Crystal record: Sr4Pt2Cd6AlGa7 (I-42m)

This crystal was built from Sr2PtZn3Ga4 (P-4m2) by replacing Zn by Cd, then replacing 12.5% of the Ga by Al in an ordered pattern.

The geometry is from r2SCAN (our DFT code, 500 eV cutoff) under symmetry constraints. Values from PBEsol (our DFT code) and the machine-learned potential PET-MAD-S 1.6 follow a separate relaxation.

Computing times, on virtual CPUs of a shared AMD EPYC server
Method | k-points | One run
r2SCAN (our DFT code) | 5×5×5 | 2.3 min on 2 CPUs
r2SCAN (VASP) | 5×5×5 | not given
PBEsol (our DFT code) | 5×5×5 | 2.7 min on 1 CPU
r2SCAN+SOC (our DFT code) | 5×5×5 | 6.1 min on 6 CPUs
MS1 (VASP) | 5×5×5 | not given
HSE06 (our DFT code) | 5×5×5 | 5.1 min on 16 CPUs
PET-MAD-S 1.6 | n/a | under 1 s on 1 CPU
One run is the wall time to compute the 20-atom cell from scratch, at fixed geometry with those k-points, plus any analysis of its bands, orbitals and charges, which differs between methods.

A machine-learned potential finds that this structure, once disturbed, distorts and gains at least 7 meV per atom. The density of states is a broadened average over interpolated bands, and can be 20% or more from the value at the Fermi level itself.

data_Sr4Pt2Cd6AlGa7
_symmetry_space_group_name_H-M 'I-42m'
_symmetry_Int_Tables_number 121
_cell_length_a 6.398
_cell_length_b 6.398
_cell_length_c 22.163
_cell_angle_alpha 90
_cell_angle_beta 90
_cell_angle_gamma 90
loop_
_atom_site_label
_atom_site_fract_x
_atom_site_fract_y
_atom_site_fract_z
Cd1 0 0 0.2496
Cd2 0.2497 0.2497 0.4297
Al1 0 0 0
Ga1 0 0 0.5
Ga2 0 0.5 0
Ga3 0.2495 0.2495 0.3086
Sr1 0.2508 0.2508 0.1304
Pt1 0 0.5 0.25

At 0 K, PET-MAD-S 1.6 finds a vibration that is very soft or unstable.

Property | r2SCAN | PBEsol | PET-MAD-S 1.6
Formation energy (eV/atom) | −0.429 | −0.392 | −0.437
Volume per atom (Å³) | 22.68 | 22.09 | 22.46
Density of states within 0.4 eV of E_F (states/eV per atom) | 0.42 | 0.46 | n/a

It has no band gap in r2SCAN. It has none in HSE06 either.